Orthorhombic MnFe2Co from first principles

The starting structure is that of Fe (Im-3m), with 1/4 of the Fe replaced by Mn and 1/4 of the Fe replaced by Co in one ordered arrangement.

Method
The DFT code relaxed the cell in PBE, with the DFT code's soft PAW datasets, plane waves to 420 eV, Gaussian smearing of 0.1 eV. That geometry also served for r2SCAN. A copy was also relaxed with the machine-learned potential PET-OMat-S.

Computing times, on virtual CPUs of a shared Intel Xeon (Granite Rapids) server
Method | k-points | One run
PBE | 13×13×13 | 79 s on 8 CPUs
r2SCAN | 13×13×13 | 4.2 min on 2 CPUs
PET-OMat-S | n/a | under 1 s on 1 CPU
One run is the wall time to compute the 4-atom cell from scratch, at fixed geometry with those k-points, plus any analysis of its bands, orbitals and charges, which differs between methods.

The density of states is a broadened average over interpolated bands, and can be 20% or more from the value at the Fermi level itself. The formation energy's elemental references include antiferromagnetic fcc Mn. Bulk MnFe2Co was computed with parallel spins. At its relaxed geometry under PBE, the lower of two antiparallel starts ends about 55 meV per magnetic atom higher, and no other order was tried.

Structure
data_MnFe2Co
_symmetry_space_group_name_H-M 'Imm2'
_symmetry_Int_Tables_number 44
_cell_length_a 2.816
_cell_length_b 4.029
_cell_length_c 8.038
_cell_angle_alpha 90
_cell_angle_beta 90
_cell_angle_gamma 90
loop_
_atom_site_label
_atom_site_fract_x
_atom_site_fract_y
_atom_site_fract_z
Mn1 0.5 0 0.2498
Fe1 0 0 0.5008
Fe2 0 0.5 0.25
Co1 0 0 0.9994

Properties
Formation energy (eV/atom): PBE gives 0.046, PET-OMat-S gives 0.035
Spin moment per atom (μB): PBE gives 2.03, r2SCAN gives 2.57
Volume per atom (Å³): PBE gives 11.40, PET-OMat-S gives 11.43
Bulk modulus (GPa): PET-OMat-S gives 140
Density of states at E_F (states/eV per atom): PBE gives 0.98, r2SCAN gives 0.70

It has no band gap in PBE, and the states at the Fermi level are mainly Fe d and Mn d. The force field MEAM disagrees on the bulk modulus, giving 180 GPa.

Stability
At 0 K, PET-OMat-S finds no imaginary vibration in a supercell of 64 atoms. In PBE it is unstable against its elements.